Mg2HgZnSe4 (Pmm2)

This crystal was modelled from Cd2HgZnTe4 (Pmm2; itself made from CdZnSe2 by substitution) by replacing Cd by Mg, then replacing Te by Se.

We optimised the atoms and lattice with plane-wave r2SCAN in our DFT code, keeping the symmetry. We then ran the hybrid HSE06 (VASP) on the result. For comparison we relaxed it with PBEsol (VASP) and the machine-learned potential PET-OMat-S.

Computing times, on virtual CPUs of a shared AMD EPYC server
Method | k-points | One run
r2SCAN (our DFT code) | 5×3×4 | 54 s on 1 CPU
PBEsol (VASP) | 5×3×4 | not given
r2SCAN+D3(BJ) (our DFT code) | 5×3×4 | 36 s on 1 CPU
mBEEF (VASP) | 5×3×4 | not given
HSE06 (VASP) | 3×2×2 | not given
RS-DDH (VASP) | 3×2×2 | not given
PET-OMat-S | n/a | under 1 s on 1 CPU
One run is the wall time to compute the 8-atom cell from scratch, at fixed geometry with those k-points, plus any analysis of its bands, orbitals and charges, which differs between methods. One run of RS-DDH (VASP) leaves out the run for its permittivity.

Spin-orbit coupling is left out of the properties listed below, though the crystal holds Hg.

Property | Method and value
Band gap (eV) | r2SCAN gives 1.50, HSE06 gives 2.01, PBEsol gives 0.99
Formation energy (eV/atom) | r2SCAN gives −0.992, PBEsol gives −0.806, PET-OMat-S gives −0.837
Volume per atom (Å³) | r2SCAN gives 26.08, PBEsol gives 25.80, PET-OMat-S gives 26.95
Mean static permittivity | r2SCAN gives 10.3
Bulk modulus (GPa) | PBEsol gives 52, PET-OMat-S gives 46
Harmonic-mean electron mass (m_e) | r2SCAN gives 0.152, PBEsol gives 0.110
Long-wavelength refractive index | r2SCAN gives 2.44
Shear modulus (GPa) | PBEsol gives 17, PET-OMat-S gives 17

In r2SCAN the gap is direct; the valence edge is mainly Se p; the conduction edge is mainly Hg s, Se s and Mg s.

At 0 K, r2SCAN finds no imaginary vibration at the zone centre.

The crystal is orthorhombic (Pmm2). Its primitive cell in extended XYZ format, in Å:
8
Lattice="0 0 4.1942 8.4347 0 0 0 5.8986 0" pbc="T T T"
Zn 4.217 2.956 2.097
Mg 6.247 5.895 0
Mg 2.188 5.895 0
Se 6.185 1.477 2.097
Se 0 4.573 0
Se 2.249 1.477 2.097
Se 4.217 4.305 0
Hg 0 2.916 2.097

Mg has 4 Se at 2.56 to 2.58 Å; Zn has 4 Se at 2.46 to 2.49 Å; Hg has 4 Se at 2.67 Å.